Relaxed structures: Ni2In3

A uniaxial stress strained Ni2In3 along [11-20]. Positive strain is tensile. The atoms and the rest of the lattice relaxed, so that the only stress is the imposed one.

Ni2In3 (P-3m1), -1.6% uniaxial strain along [11-20], relaxed in r2SCAN (our DFT code):
{"group": "C2/m", "cell": {"a": 7.63, "b": 4.304, "c": 5.324, "beta": 90.06}, "sites": [["In", "2a", 0, 0, 0], ["In", "4i", 0.1649, 0.5, 0.6468], ["Ni", "4i", 0.1686, 0.5, 0.1417]]}

Ni2In3 (P-3m1), -1.6% uniaxial strain along [11-20], relaxed in PBEsol (our DFT code):
{"group": "C2/m", "cell": {"a": 7.592, "b": 4.281, "c": 5.298, "beta": 90.06}, "sites": [["In", "2a", 0, 0, 0], ["In", "4i", 0.1647, 0.5, 0.6461], ["Ni", "4i", 0.1688, 0.5, 0.1411]]}

Ni2In3 (P-3m1), -1.6% uniaxial strain along [11-20], relaxed in r2SCAN+rVV10 (our DFT code):
{"group": "C2/m", "cell": {"a": 7.591, "b": 4.281, "c": 5.307, "beta": 90.04}, "sites": [["In", "2a", 0, 0, 0], ["In", "4i", 0.1648, 0.5, 0.6467], ["Ni", "4i", 0.1686, 0.5, 0.1419]]}

Ni2In3 (P-3m1), -1.6% uniaxial strain along [11-20], relaxed in LDA (CP2K):
{"group": "C2/m", "cell": {"a": 7.533, "b": 4.246, "c": 5.246, "beta": 90.06}, "sites": [["In", "2a", 0, 0, 0], ["In", "4i", 0.1646, 0.5, 0.6452], ["Ni", "4i", 0.169, 0.5, 0.1407]]}

Ni2In3 (P-3m1), -0.8% uniaxial strain along [11-20], relaxed in r2SCAN (our DFT code):
{"group": "C2/m", "cell": {"a": 7.601, "b": 4.339, "c": 5.317, "beta": 90.03}, "sites": [["In", "2a", 0, 0, 0], ["In", "4i", 0.1658, 0.5, 0.6469], ["Ni", "4i", 0.1676, 0.5, 0.1415]]}

Ni2In3 (P-3m1), -0.8% uniaxial strain along [11-20], relaxed in PBEsol (our DFT code):
{"group": "C2/m", "cell": {"a": 7.563, "b": 4.316, "c": 5.291, "beta": 90.03}, "sites": [["In", "2a", 0, 0, 0], ["In", "4i", 0.1657, 0.5, 0.6461], ["Ni", "4i", 0.1677, 0.5, 0.141]]}

Ni2In3 (P-3m1), -0.8% uniaxial strain along [11-20], relaxed in r2SCAN+rVV10 (our DFT code):
{"group": "C2/m", "cell": {"a": 7.563, "b": 4.316, "c": 5.299, "beta": 90.02}, "sites": [["In", "2a", 0, 0, 0], ["In", "4i", 0.1657, 0.5, 0.6467], ["Ni", "4i", 0.1676, 0.5, 0.1418]]}

Ni2In3 (P-3m1), -0.8% uniaxial strain along [11-20], relaxed in LDA (CP2K):
{"group": "C2/m", "cell": {"a": 7.502, "b": 4.281, "c": 5.239, "beta": 90.03}, "sites": [["In", "2a", 0, 0, 0], ["In", "4i", 0.1656, 0.5, 0.6452], ["Ni", "4i", 0.1678, 0.5, 0.1406]]}

Ni2In3 (P-3m1), +0.8% uniaxial strain along [11-20], relaxed in r2SCAN (our DFT code):
{"group": "C2/m", "cell": {"a": 7.552, "b": 4.409, "c": 5.302, "beta": 90.04}, "sites": [["In", "2a", 0, 0, 0], ["In", "4i", 0.1675, 0.5, 0.3534], ["Ni", "4i", 0.1658, 0.5, 0.8588]]}

Ni2In3 (P-3m1), +0.8% uniaxial strain along [11-20], relaxed in PBEsol (our DFT code):
{"group": "C2/m", "cell": {"a": 7.51, "b": 4.385, "c": 5.277, "beta": 90.04}, "sites": [["In", "2a", 0, 0, 0], ["In", "4i", 0.1676, 0.5, 0.3541], ["Ni", "4i", 0.1657, 0.5, 0.8593]]}

Ni2In3 (P-3m1), +0.8% uniaxial strain along [11-20], relaxed in r2SCAN+rVV10 (our DFT code):
{"group": "C2/m", "cell": {"a": 7.512, "b": 4.386, "c": 5.284, "beta": 90.02}, "sites": [["In", "2a", 0, 0, 0], ["In", "4i", 0.1676, 0.5, 0.3535], ["Ni", "4i", 0.1658, 0.5, 0.8586]]}

Ni2In3 (P-3m1), +0.8% uniaxial strain along [11-20], relaxed in LDA (CP2K):
{"group": "C2/m", "cell": {"a": 7.448, "b": 4.35, "c": 5.223, "beta": 90.04}, "sites": [["In", "2a", 0, 0, 0], ["In", "4i", 0.1677, 0.5, 0.355], ["Ni", "4i", 0.1656, 0.5, 0.8598]]}

Ni2In3 (P-3m1), +1.6% uniaxial strain along [11-20], relaxed in r2SCAN (our DFT code):
{"group": "C2/m", "cell": {"a": 7.531, "b": 4.444, "c": 5.294, "beta": 90.08}, "sites": [["In", "2a", 0, 0, 0], ["In", "4i", 0.1683, 0.5, 0.3536], ["Ni", "4i", 0.1649, 0.5, 0.859]]}

Ni2In3 (P-3m1), +1.6% uniaxial strain along [11-20], relaxed in PBEsol (our DFT code):
{"group": "C2/m", "cell": {"a": 7.487, "b": 4.42, "c": 5.269, "beta": 90.08}, "sites": [["In", "2a", 0, 0, 0], ["In", "4i", 0.1685, 0.5, 0.3543], ["Ni", "4i", 0.1648, 0.5, 0.8596]]}

Ni2In3 (P-3m1), +1.6% uniaxial strain along [11-20], relaxed in r2SCAN+rVV10 (our DFT code):
{"group": "C2/m", "cell": {"a": 7.491, "b": 4.421, "c": 5.276, "beta": 90.06}, "sites": [["In", "2a", 0, 0, 0], ["In", "4i", 0.1684, 0.5, 0.3537], ["Ni", "4i", 0.1649, 0.5, 0.8588]]}

Ni2In3 (P-3m1), +1.6% uniaxial strain along [11-20], relaxed in HSE06 (our DFT code):
{"group": "C2/m", "cell": {"a": 7.567, "b": 4.454, "c": 5.261, "beta": 90.08}, "sites": [["In", "2a", 0, 0, 0], ["In", "4i", 0.1679, 0.5, 0.3522], ["Ni", "4i", 0.1654, 0.5, 0.8576]]}

Ni2In3 (P-3m1), +1.6% uniaxial strain along [11-20], relaxed in LDA (CP2K):
{"group": "C2/m", "cell": {"a": 7.424, "b": 4.384, "c": 5.215, "beta": 90.08}, "sites": [["In", "2a", 0, 0, 0], ["In", "4i", 0.1686, 0.5, 0.3552], ["Ni", "4i", 0.1645, 0.5, 0.8601]]}

Ni2In3 (P-3m1), +1.6% uniaxial strain along [11-20], other dimensions held, relaxed in r2SCAN (our DFT code):
{"group": "C2/m", "cell": {"a": 7.576, "b": 4.444, "c": 5.31, "beta": 90.0}, "sites": [["In", "2a", 0, 0, 0], ["In", "4i", 0.1678, 0.5, 0.3534], ["Ni", "4i", 0.1654, 0.5, 0.8592]]}

Ni2In3 (P-3m1), +1.6% uniaxial strain along [11-20], other dimensions held, relaxed in PBEsol (our DFT code):
{"group": "C2/m", "cell": {"a": 7.535, "b": 4.42, "c": 5.284, "beta": 90.0}, "sites": [["In", "2a", 0, 0, 0], ["In", "4i", 0.1679, 0.5, 0.3541], ["Ni", "4i", 0.1653, 0.5, 0.8598]]}

Ni2In3 (P-3m1), +1.6% uniaxial strain along [11-20], other dimensions held, relaxed in r2SCAN+rVV10 (our DFT code):
{"group": "C2/m", "cell": {"a": 7.536, "b": 4.421, "c": 5.292, "beta": 90.0}, "sites": [["In", "2a", 0, 0, 0], ["In", "4i", 0.1679, 0.5, 0.3535], ["Ni", "4i", 0.1654, 0.5, 0.859]]}

Ni2In3 (P-3m1), +1.6% uniaxial strain along [11-20], other dimensions held, relaxed in LDA (CP2K):
{"group": "C2/m", "cell": {"a": 7.474, "b": 4.384, "c": 5.231, "beta": 90.0}, "sites": [["In", "2a", 0, 0, 0], ["In", "4i", 0.168, 0.5, 0.355], ["Ni", "4i", 0.1652, 0.5, 0.8604]]}
